Crystal record: Gd2PbGe2 (P4/mbm)

The starting structure is that of MgGd2Ge2 (P4/mbm), with Mg replaced by Pb.

Method
VASP relaxed the atoms and the lattice in PBE+U, with PBE PAW potentials (Ge_d, Gd, Pb_d), a 520 eV cutoff, Gaussian smearing of 0.1 eV, U = 6 eV on Gd f and 4×4×3 k-points along the computed cell's own vectors. The spins are collinear and spin–orbit coupling is left out, so no moment has an orbital part. An atom's moment is the part within a sphere round it, so the atoms' moments needn't add up to the cell's. In a test, a search of spin orders like the one below ended with antiparallel spins for three in four known antiferromagnets, and with parallel ones for seven in eight ferromagnets.

Computing times, on virtual CPUs of a shared Intel Xeon server
Method | k-points | Work | Runs | Total CPU time
PBE+U (VASP) | 4×4×3 | 1 cell of 20 atoms, relaxed | 9 | 29 h
A total includes any relaxation, mostly from another method's geometry, and further runs for band edges, spin states, other properties or references, whose cells and meshes can differ.

The PBE+U formation energy is against the pure elements, each relaxed by the same method, and has no fitted corrections. In a test on known compounds, such values lay typically 0.05 eV per atom from measured enthalpies, and over 0.18 in one case of ten. It doesn't show whether the crystal is stable against other compounds.

Structure
The crystal is tetragonal (P4/mbm). Its 20-atom cell in extended XYZ format, in Å:
20
Lattice="7.696 0 0 0 7.696 0 0 0 8.4244" pbc="T T T"
Ge 6.796 2.948 2.106
Ge 4.748 6.796 2.106
Ge 0.9 4.748 2.106
Ge 2.948 0.9 2.106
Ge 6.796 2.948 6.318
Ge 4.748 6.796 6.318
Ge 0.9 4.748 6.318
Ge 2.948 0.9 6.318
Gd 6.318 5.226 0
Gd 2.47 6.318 0
Gd 5.226 1.378 0
Gd 1.378 2.47 0
Gd 6.318 5.226 4.212
Gd 2.47 6.318 4.212
Gd 5.226 1.378 4.212
Gd 1.378 2.47 4.212
Pb 3.848 3.848 2.106
Pb 0 0 2.106
Pb 3.848 3.848 6.318
Pb 0 0 6.318

Spin moments in μB, in the same order of atoms:
PBE+U: 0.00 0.00 0.00 0.00 0.00 0.00 0.00 0.00 6.96 6.96 6.96 6.96 −6.96 −6.96 −6.96 −6.96 0.00 0.00 0.00 0.00

Results
Property | Method and value
Net spin moment of the 20-atom cell | PBE+U gives 0.00 μB
Formation energy | PBE+U gives −0.643 eV/atom
Volume | PBE+U gives 24.95 Å³ per atom

In PBE+U the state given has antiparallel spins that cancel, and no gap or one of under 0.1 eV. Its spins started with sizes of 7 μB on Gd. The cell was doubled to hold this order. The crystal was first relaxed from a start with parallel spins, and two other patterns of signs were then tried at that geometry. The lower lay 13 meV per atom of Gd below the first state, so it was relaxed in its turn and is the one given. The first had parallel spins, with a net moment of 57.63 μB for this cell. An order that wasn't tried may lie lower. The relaxation kept the symmetry of the atoms and their starting spins. Any distortions of under 0.02 Å were then averaged out.